Relaxed structures: Sc3ZnGa2

In Sc3ZnGa2, one Ga atom in 8 was replaced by Si or Hg. All runs used one cell of 24 atoms, in which the atoms and the lattice relaxed.

Sc3ZnGa2 (P4/mmm), relaxed in PBEsol (our DFT code):
{"group": "P4/mmm", "cell": {"a": 3.278, "c": 10.078}, "sites": [["Ga", "2h", 0.5, 0.5, 0.1713], ["Sc", "1a", 0, 0, 0], ["Sc", "2g", 0, 0, 0.3363], ["Zn", "1d", 0.5, 0.5, 0.5]]}

Sc3ZnGa2 (P4/mmm), relaxed in BEEF-vdW (VASP):
{"group": "P4/mmm", "cell": {"a": 3.329, "c": 10.241}, "sites": [["Ga", "2h", 0.5, 0.5, 0.1712], ["Sc", "1a", 0, 0, 0], ["Sc", "2g", 0, 0, 0.3357], ["Zn", "1d", 0.5, 0.5, 0.5]]}

Sc3ZnGa2 (P4/mmm), relaxed in r2SCAN+SOC (our DFT code):
{"group": "P4/mmm", "cell": {"a": 3.312, "c": 10.138}, "sites": [["Ga", "2h", 0.5, 0.5, 0.1716], ["Sc", "1a", 0, 0, 0], ["Sc", "2g", 0, 0, 0.3364], ["Zn", "1d", 0.5, 0.5, 0.5]]}

Sc3ZnGa2 (P4/mmm), relaxed in HSE06 (our DFT code):
{"group": "P4/mmm", "cell": {"a": 3.326, "c": 10.157}, "sites": [["Ga", "2h", 0.5, 0.5, 0.1714], ["Sc", "1a", 0, 0, 0], ["Sc", "2g", 0, 0, 0.3357], ["Zn", "1d", 0.5, 0.5, 0.5]]}

Si substituting for Ga in Sc3ZnGa2 (P4/mmm), 1 in 8, relaxed in r2SCAN (our DFT code):
{"group": "I4mm", "cell": {"a": 6.627, "c": 20.154}, "sites": [["Ga", "2a", 0, 0, 0.1616], ["Ga", "2a", 0, 0, 0.6655], ["Ga", "2a", 0, 0, 0.835], ["Ga", "4b", 0, 0.5, 0.1643], ["Ga", "4b", 0, 0.5, 0.3358], ["Sc", "8c", 0.2469, 0.2469, 0.2506], ["Sc", "8c", 0.2488, 0.2488, 0.4178], ["Sc", "8c", 0.2495, 0.2495, 0.5817], ["Si", "2a", 0, 0, 0.3358], ["Zn", "2a", 0, 0, 0.5022], ["Zn", "2a", 0, 0, 0.9998], ["Zn", "4b", 0, 0.5, 0.4997]]}

Si substituting for Ga in Sc3ZnGa2 (P4/mmm), 1 in 8, relaxed in PBEsol (our DFT code):
{"group": "I4mm", "cell": {"a": 6.553, "c": 20.054}, "sites": [["Ga", "2a", 0, 0, 0.1619], ["Ga", "2a", 0, 0, 0.6656], ["Ga", "2a", 0, 0, 0.8349], ["Ga", "4b", 0, 0.5, 0.1645], ["Ga", "4b", 0, 0.5, 0.3357], ["Sc", "8c", 0.247, 0.247, 0.2506], ["Sc", "8c", 0.2487, 0.2487, 0.4177], ["Sc", "8c", 0.2495, 0.2495, 0.5818], ["Si", "2a", 0, 0, 0.3356], ["Zn", "2a", 0, 0, 0.5021], ["Zn", "2a", 0, 0, 0.9996], ["Zn", "4b", 0, 0.5, 0.4998]]}

Si substituting for Ga in Sc3ZnGa2 (P4/mmm), 1 in 8, relaxed in BEEF-vdW (VASP):
{"group": "I4mm", "cell": {"a": 6.653, "c": 20.358}, "sites": [["Ga", "2a", 0, 0, 0.1618], ["Ga", "2a", 0, 0, 0.6663], ["Ga", "2a", 0, 0, 0.8346], ["Ga", "4b", 0, 0.5, 0.1647], ["Ga", "4b", 0, 0.5, 0.3355], ["Sc", "8c", 0.2461, 0.2461, 0.2508], ["Sc", "8c", 0.2482, 0.2482, 0.4171], ["Sc", "8c", 0.2494, 0.2494, 0.5821], ["Si", "2a", 0, 0, 0.3356], ["Zn", "2a", 0, 0, 0.5021], ["Zn", "2a", 0, 0, 0.9994], ["Zn", "4b", 0, 0.5, 0.4997]]}

Si substituting for Ga in Sc3ZnGa2 (P4/mmm), 1 in 8, relaxed in HSE06 (our DFT code):
{"group": "I4mm", "cell": {"a": 6.652, "c": 20.182}, "sites": [["Ga", "2a", 0, 0, 0.1615], ["Ga", "2a", 0, 0, 0.6658], ["Ga", "2a", 0, 0, 0.8348], ["Ga", "4b", 0, 0.5, 0.1644], ["Ga", "4b", 0, 0.5, 0.3357], ["Sc", "8c", 0.2464, 0.2464, 0.2507], ["Sc", "8c", 0.2486, 0.2486, 0.4175], ["Sc", "8c", 0.2494, 0.2494, 0.582], ["Si", "2a", 0, 0, 0.3358], ["Zn", "2a", 0, 0, 0.5023], ["Zn", "2a", 0, 0, 0.9996], ["Zn", "4b", 0, 0.5, 0.4997]]}

Hg substituting for Ga in Sc3ZnGa2 (P4/mmm), 1 in 8, relaxed in r2SCAN (our DFT code):
{"group": "I4mm", "cell": {"a": 6.658, "c": 20.371}, "sites": [["Ga", "2a", 0, 0, 0.1649], ["Ga", "2a", 0, 0, 0.6621], ["Ga", "2a", 0, 0, 0.836], ["Ga", "4b", 0, 0.5, 0.1633], ["Ga", "4b", 0, 0.5, 0.3356], ["Hg", "2a", 0, 0, 0.3364], ["Sc", "8c", 0.2457, 0.2457, 0.7483], ["Sc", "8c", 0.2467, 0.2467, 0.9198], ["Sc", "8c", 0.2498, 0.2498, 0.0817], ["Zn", "2a", 0, 0, 0.0017], ["Zn", "2a", 0, 0, 0.5002], ["Zn", "4b", 0, 0.5, 0.0009]]}

Hg substituting for Ga in Sc3ZnGa2 (P4/mmm), 1 in 8, relaxed in PBEsol (our DFT code):
{"group": "I4mm", "cell": {"a": 6.592, "c": 20.22}, "sites": [["Ga", "2a", 0, 0, 0.1649], ["Ga", "2a", 0, 0, 0.6622], ["Ga", "2a", 0, 0, 0.8358], ["Ga", "4b", 0, 0.5, 0.1634], ["Ga", "4b", 0, 0.5, 0.3355], ["Hg", "2a", 0, 0, 0.3359], ["Sc", "8c", 0.2456, 0.2456, 0.7483], ["Sc", "8c", 0.2463, 0.2463, 0.9198], ["Sc", "8c", 0.2498, 0.2498, 0.0817], ["Zn", "2a", 0, 0, 0.002], ["Zn", "2a", 0, 0, 0.5002], ["Zn", "4b", 0, 0.5, 0.001]]}

Hg substituting for Ga in Sc3ZnGa2 (P4/mmm), 1 in 8, relaxed in BEEF-vdW (VASP):
{"group": "I4mm", "cell": {"a": 6.705, "c": 20.532}, "sites": [["Ga", "2a", 0, 0, 0.1653], ["Ga", "2a", 0, 0, 0.662], ["Ga", "2a", 0, 0, 0.8358], ["Ga", "4b", 0, 0.5, 0.1635], ["Ga", "4b", 0, 0.5, 0.3355], ["Hg", "2a", 0, 0, 0.3356], ["Sc", "8c", 0.2449, 0.2449, 0.7481], ["Sc", "8c", 0.2458, 0.2458, 0.9197], ["Sc", "8c", 0.2497, 0.2497, 0.082], ["Zn", "2a", 0, 0, 0.0024], ["Zn", "2a", 0, 0, 0.5], ["Zn", "4b", 0, 0.5, 0.0009]]}

Hg substituting for Ga in Sc3ZnGa2 (P4/mmm), 1 in 8, relaxed in r2SCAN+SOC (our DFT code):
{"group": "I4mm", "cell": {"a": 6.656, "c": 20.354}, "sites": [["Ga", "2a", 0, 0, 0.1647], ["Ga", "2a", 0, 0, 0.6624], ["Ga", "2a", 0, 0, 0.8359], ["Ga", "4b", 0, 0.5, 0.1634], ["Ga", "4b", 0, 0.5, 0.3356], ["Hg", "2a", 0, 0, 0.3366], ["Sc", "8c", 0.2463, 0.2463, 0.7484], ["Sc", "8c", 0.2468, 0.2468, 0.9196], ["Sc", "8c", 0.2498, 0.2498, 0.0817], ["Zn", "2a", 0, 0, 0.0016], ["Zn", "2a", 0, 0, 0.5003], ["Zn", "4b", 0, 0.5, 0.0009]]}

Hg substituting for Ga in Sc3ZnGa2 (P4/mmm), 1 in 8, relaxed in HSE06 (our DFT code):
{"group": "I4mm", "cell": {"a": 6.676, "c": 20.458}, "sites": [["Ga", "2a", 0, 0, 0.165], ["Ga", "2a", 0, 0, 0.6622], ["Ga", "2a", 0, 0, 0.8359], ["Ga", "4b", 0, 0.5, 0.1634], ["Ga", "4b", 0, 0.5, 0.3356], ["Hg", "2a", 0, 0, 0.3365], ["Sc", "8c", 0.2456, 0.2456, 0.7483], ["Sc", "8c", 0.2468, 0.2468, 0.9195], ["Sc", "8c", 0.2499, 0.2499, 0.082], ["Zn", "2a", 0, 0, 0.0015], ["Zn", "2a", 0, 0, 0.5001], ["Zn", "4b", 0, 0.5, 0.0009]]}
